Computed properties of TlGaPAs (I-4m2)

TlGaPAs was built from InAlPAs (Pmm2; itself made from In2PAs by substitution) by replacing In by Lu, then replacing Al by Ga, then replacing Lu by Tl, then rearranging the P and As atoms into a pattern of space group I-4m2.

Quantum ESPRESSO relaxed the cell in PBEsol, with GBRV 1.5 ultrasoft PBEsol pseudopotentials, cutoffs of 50 Ry for the orbitals and 400 Ry for the density, and Gaussian smearing of 0.02 eV. That geometry also served for the hybrid r2SCANh (VASP). A copy was also relaxed with the machine-learned potential MACE-MPA-0.

Computing times, on virtual CPUs of a shared server
Method | k-points | One run
PBEsol (Quantum ESPRESSO) | 4×4×4 | 4.1 min on 8 CPUs
r2SCAN+D3(BJ) (GPAW) | 4×4×4 | not given
r2SCANh (VASP) | 2×2×2 | not given
MACE-MPA-0 | n/a | under 1 s on 1 CPU
One run is the wall time to compute the 16-atom cell from scratch, at fixed geometry with those k-points, plus any analysis of its bands, orbitals and charges, which differs between methods.

Spin-orbit coupling is left out of the properties listed below, though the crystal holds Tl. The formation energy's elemental references include orthorhombic P.

The crystal is tetragonal (I-4m2). Its primitive cell in extended XYZ format, in Å:
16
Lattice="0 -8.2073 0 0 0 -8.2073 5.8869 4.1037 -4.1037" pbc="T T T"
Ga 1.519 -6.104 -4.155
Ga 1.519 -6.104 -8.156
Ga 1.519 -2.103 -4.155
Ga 1.519 -2.103 -8.156
P 2.84 -4.104 -4.106
P 2.84 -4.104 -8.205
P 0.199 -2.054 -6.155
P 0.199 -6.153 -6.155
As 2.824 0 -4.102
As 2.824 0 -8.209
As 0.215 -2.05 -2.052
As 0.215 -6.157 -2.052
Tl 4.463 -4.104 -10.259
Tl 4.417 -4.104 -6.155
Tl 4.509 0 -10.259
Tl 4.463 0 -6.155

Band gap (eV): PBEsol gives 0.00, r2SCANh gives 0.21
Formation energy (eV/atom): PBEsol gives −0.047, MACE-MPA-0 gives −0.082
Volume per atom (Å³): PBEsol gives 24.78, MACE-MPA-0 gives 25.65
Bulk modulus (GPa): MACE-MPA-0 gives 58

It has no band gap in PBEsol.

At 0 K, MACE-MPA-0 finds no imaginary vibration at the zone centre.